Computed properties of KYHg2Cl8 (Cm)

This crystal was built from KYCd2Cl8 (Cm; itself made from SrMgF4 by substitution) by replacing Cd by Hg.

We optimised the atoms and lattice with plane-wave PBEsol in Quantum ESPRESSO, keeping the symmetry. We then ran the hybrid HSE06@PBE (GPAW) and TPSS (Quantum ESPRESSO) on the result.

Computing times, on virtual CPUs of a shared server
Method | k-points | One run
PBEsol (Quantum ESPRESSO) | 6×6×4 | 4.7 min on 16 CPUs
TPSS (Quantum ESPRESSO) | 6×6×4 | 9.5 min on 16 CPUs
HSE06@PBE (GPAW) | 3×3×2 | not given
One run is the wall time to compute the 12-atom cell from scratch, at fixed geometry with those k-points, plus any analysis of its bands, orbitals and charges, which differs between methods.

An atom moved by 1.5 Å as the cell relaxed, so its bonds may not be those that it was built with. A machine-learned potential finds that this structure, once disturbed, distorts and gains at least 19 meV per atom. Spin-orbit coupling is left out of the properties listed below, though the crystal holds Hg.

Property | Method and value
Band gap (eV) | PBEsol gives 1.92, HSE06@PBE gives 3.30, TPSS gives 2.16
Formation energy (eV/atom) | PBEsol gives −1.365
Volume per atom (Å³) | PBEsol gives 33.32

In PBEsol the gap is indirect; the valence edge is mainly Cl p; the conduction edge is mainly Hg s and Cl p. The machine-learned potential PET-OMAD-S+D3(BJ) has no result, as it relaxes the crystal to another structure.

The crystal is monoclinic (Cm). Its primitive cell in extended XYZ format, in Å:
12
Lattice="11.3881 -2.5189 0.806 11.3881 2.5189 0.806 0.513 0 7.0065" pbc="T T T"
Cl 3.864 0 2.011
Cl 20.805 0 7.723
Cl 22.485 0 4.763
Cl 1.875 0 6.623
Cl 5.535 0 5.595
Cl 17.605 0 3.269
Cl 14.143 0 4.854
Cl 8.693 0 2.961
K 15.219 0 7.88
Y 6.2 0 3.202
Hg 2.124 0 4.136
Hg 21.477 0 2.658

Y has 5 Cl at 2.48 to 2.63 Å.